Relaxed structures: CsTeSeO6

One point defect at a time was put into CsTeSeO6: Te vacancy; Cs vacancy. The perfect cell has 36 atoms. Its lattice was held, and the atoms relaxed.

CsTeSeO6 (Imma), relaxed in PBE (VASP):
{"group": "Imma", "cell": {"a": 7.147, "b": 7.341, "c": 10.247}, "sites": [["Cs", "4e", 0, 0.25, 0.3805], ["O", "4e", 0, 0.25, 0.0752], ["O", "4e", 0, 0.25, 0.687], ["O", "16j", 0.2011, 0.0576, 0.876], ["Se", "4d", 0.25, 0.25, 0.75], ["Te", "4a", 0, 0, 0]]}

A neutral Te vacancy in CsTeSeO6 (Imma), 36-atom cell, relaxed in PBE (VASP):
{"group": "P2/m", "cell": {"a": 7.341, "b": 7.147, "c": 10.247, "beta": 90.0}, "sites": [["Cs", "2m", 0.2354, 0, 0.3561], ["Cs", "2n", 0.2195, 0.5, 0.1104], ["O", "2m", 0.2627, 0, 0.0608], ["O", "2m", 0.2739, 0, 0.6702], ["O", "2n", 0.2519, 0.5, 0.421], ["O", "2n", 0.2683, 0.5, 0.8082], ["O", "4o", 0.0655, 0.2981, 0.6212], ["O", "4o", 0.094, 0.2007, 0.8586], ["O", "4o", 0.4442, 0.2929, 0.62], ["O", "4o", 0.4576, 0.2046, 0.8589], ["Se", "4o", 0.2615, 0.245, 0.7511], ["Te", "1d", 0.5, 0, 0], ["Te", "1f", 0, 0.5, 0.5], ["Te", "1h", 0.5, 0.5, 0.5]]}

A neutral Cs vacancy in CsTeSeO6 (Imma), 36-atom cell, relaxed in PBE (VASP):
{"group": "Pmm2", "cell": {"a": 7.147, "b": 7.341, "c": 10.247}, "sites": [["Cs", "1a", 0, 0, 0.3893], ["Cs", "1c", 0.5, 0, 0.1205], ["Cs", "1d", 0.5, 0.5, 0.8706], ["O", "1a", 0, 0, 0.0756], ["O", "1a", 0, 0, 0.6869], ["O", "1b", 0, 0.5, 0.3165], ["O", "1b", 0, 0.5, 0.9229], ["O", "1c", 0.5, 0, 0.4253], ["O", "1c", 0.5, 0, 0.8143], ["O", "1d", 0.5, 0.5, 0.1847], ["O", "1d", 0.5, 0.5, 0.5748], ["O", "4i", 0.2015, 0.3096, 0.1247], ["O", "4i", 0.2046, 0.188, 0.877], ["O", "4i", 0.2965, 0.191, 0.6253], ["O", "4i", 0.3007, 0.3078, 0.3725], ["Se", "2e", 0.2495, 0, 0.749], ["Se", "2f", 0.2495, 0.5, 0.2516], ["Te", "2g", 0, 0.2508, 0.9987], ["Te", "2h", 0.5, 0.2511, 0.5013]]}
